Relaxed structures: Ir2Co5

Biaxial strain was applied to Ir2Co5 in the (0001) plane. Positive strain is tensile. Indices refer to the conventional cell of the ordered crystal (R-3m). On the cubic axes of the simpler crystal in which Co and Ir aren't told apart, (0001) is of the type {111}. The atoms and the rest of the lattice relaxed, so that the only stress is the imposed one.

Ir2Co5 (R-3m), +0.75% biaxial strain in the (0001) plane, spin-polarized, relaxed in PBEsol (VASP):
{"group": "R-3m", "cell": {"a": 2.606, "c": 42.488}, "sites": [["Co", "3a", 0, 0, 0], ["Co", "6c", 0, 0, 0.1444], ["Co", "6c", 0, 0, 0.2883], ["Ir", "6c", 0, 0, 0.428]]}

Ir2Co5 (R-3m), +1.5% biaxial strain in the (0001) plane, spin-polarized, relaxed in PBEsol (VASP):
{"group": "R-3m", "cell": {"a": 2.625, "c": 42.306}, "sites": [["Co", "3a", 0, 0, 0], ["Co", "6c", 0, 0, 0.1444], ["Co", "6c", 0, 0, 0.2883], ["Ir", "6c", 0, 0, 0.428]]}

Ir2Co5 (R-3m), +2.25% biaxial strain in the (0001) plane, spin-polarized, relaxed in PBEsol (VASP):
{"group": "R-3m", "cell": {"a": 2.645, "c": 42.118}, "sites": [["Co", "3a", 0, 0, 0], ["Co", "6c", 0, 0, 0.1444], ["Co", "6c", 0, 0, 0.2884], ["Ir", "6c", 0, 0, 0.428]]}

Ir2Co5 (R-3m), +2.25% biaxial strain in the (0001) plane, other dimensions held, spin-polarized, relaxed in PBEsol (VASP):
{"group": "R-3m", "cell": {"a": 2.645, "c": 42.666}, "sites": [["Co", "3a", 0, 0, 0], ["Co", "6c", 0, 0, 0.1444], ["Co", "6c", 0, 0, 0.2883], ["Ir", "6c", 0, 0, 0.428]]}
